Relaxed structures: NbCoSi

In NbCoSi, every Co atom was replaced by Rh or Ir. Each began in the structure of NbCoSi, and the atoms and the lattice relaxed within its symmetry.

NbRhSi (F-43m), relaxed in LDA (Quantum ESPRESSO):
{"group": "F-43m", "cell": {"a": 5.81}, "sites": [["Nb", "4a", 0, 0, 0], ["Rh", "4c", 0.25, 0.25, 0.25], ["Si", "4b", 0, 0, 0.5]]}

NbRhSi (F-43m), relaxed in rSCAN (GPAW):
{"group": "F-43m", "cell": {"a": 5.879}, "sites": [["Nb", "4a", 0, 0, 0], ["Rh", "4c", 0.25, 0.25, 0.25], ["Si", "4b", 0, 0, 0.5]]}

NbIrSi (F-43m), relaxed in r2SCAN (VASP):
{"group": "F-43m", "cell": {"a": 5.92}, "sites": [["Ir", "4c", 0.25, 0.25, 0.25], ["Nb", "4a", 0, 0, 0], ["Si", "4b", 0, 0, 0.5]]}

NbIrSi (F-43m), relaxed in rSCAN (GPAW):
{"group": "F-43m", "cell": {"a": 5.914}, "sites": [["Ir", "4c", 0.25, 0.25, 0.25], ["Nb", "4a", 0, 0, 0], ["Si", "4b", 0, 0, 0.5]]}

NbIrSi (F-43m), held on the lattice of NbCoSi, relaxed in r2SCAN (VASP):
{"group": "F-43m", "cell": {"a": 5.595}, "sites": [["Ir", "4c", 0.25, 0.25, 0.25], ["Nb", "4a", 0, 0, 0], ["Si", "4b", 0, 0, 0.5]]}

NbIrSi (F-43m), held on the lattice of NbCoSi, relaxed in PBEsol (VASP):
{"group": "F-43m", "cell": {"a": 5.57}, "sites": [["Ir", "4c", 0.25, 0.25, 0.25], ["Nb", "4a", 0, 0, 0], ["Si", "4b", 0, 0, 0.5]]}

NbIrSi (F-43m), held on the lattice of NbCoSi, relaxed in LDA (Quantum ESPRESSO):
{"group": "F-43m", "cell": {"a": 5.533}, "sites": [["Ir", "4c", 0.25, 0.25, 0.25], ["Nb", "4a", 0, 0, 0], ["Si", "4b", 0, 0, 0.5]]}

NbIrSi (F-43m), held on the lattice of NbCoSi, relaxed in rSCAN (GPAW):
{"group": "F-43m", "cell": {"a": 5.595}, "sites": [["Ir", "4c", 0.25, 0.25, 0.25], ["Nb", "4a", 0, 0, 0], ["Si", "4b", 0, 0, 0.5]]}
